Relaxed structures: TiSnTe4

In TiSnTe4, one Sn atom in 4 was replaced by Al, Ga or In. All runs used one cell of 24 atoms, in which the atoms and the lattice relaxed.

Al substituting for Sn in TiSnTe4 (P3m1), 1 in 4, relaxed in PBE+D3(BJ) (VASP):
{"group": "P3m1", "cell": {"a": 7.767, "c": 12.85}, "sites": [["Al", "1a", 0, 0, 0.6218], ["Sn", "3d", 0.5003, 0.0007, 0.6227], ["Te", "1a", 0, 0, 0.2545], ["Te", "1b", "1/3", "2/3", 0.476], ["Te", "1b", "1/3", "2/3", 0.9979], ["Te", "1c", "2/3", "1/3", 0.7694], ["Te", "3d", 0, 0.5, 0.2565], ["Te", "3d", 0.1571, 0.3142, 0.7601], ["Te", "3d", 0.3149, 0.1574, 0.4827], ["Te", "3d", 0.3334, 0.1667, 0.0002], ["Ti", "1c", "2/3", "1/3", 0.1291], ["Ti", "3d", 0.1679, 0.3357, 0.1282]]}

Ga substituting for Sn in TiSnTe4 (P3m1), 1 in 4, relaxed in PBE+D3(BJ) (VASP):
{"group": "P3m1", "cell": {"a": 7.772, "c": 12.812}, "sites": [["Ga", "1a", 0, 0, 0.6212], ["Sn", "3d", 0.5003, 0.0007, 0.6229], ["Te", "1a", 0, 0, 0.2549], ["Te", "1b", "1/3", "2/3", 0.4761], ["Te", "1b", "1/3", "2/3", 0.9975], ["Te", "1c", "2/3", "1/3", 0.7695], ["Te", "3d", 0.159, 0.318, 0.7616], ["Te", "3d", 0.32, 0.16, 0.4811], ["Te", "3d", 0.3332, 0.1666, 0], ["Te", "3d", 0.5002, 0.0005, 0.2567], ["Ti", "1c", "2/3", "1/3", 0.1286], ["Ti", "3d", 0.1678, 0.3357, 0.1283]]}

In substituting for Sn in TiSnTe4 (P3m1), 1 in 4, relaxed in PBE+D3(BJ) (VASP):
{"group": "P3m1", "cell": {"a": 7.826, "c": 12.819}, "sites": [["In", "1a", 0, 0, 0.6235], ["Sn", "3d", 0.5001, 0.0002, 0.6223], ["Te", "1a", 0, 0, 0.2555], ["Te", "1b", "1/3", "2/3", 0.0009], ["Te", "1b", "1/3", "2/3", 0.4764], ["Te", "1c", "2/3", "1/3", 0.7671], ["Te", "3d", 0.1668, 0.3336, 0.7662], ["Te", "3d", 0.3313, 0.1657, 0.4774], ["Te", "3d", 0.3329, 0.1664, 0.0002], ["Te", "3d", 0.5002, 0.0004, 0.2551], ["Ti", "1c", "2/3", "1/3", 0.1282], ["Ti", "3d", 0.1668, 0.3335, 0.1283]]}
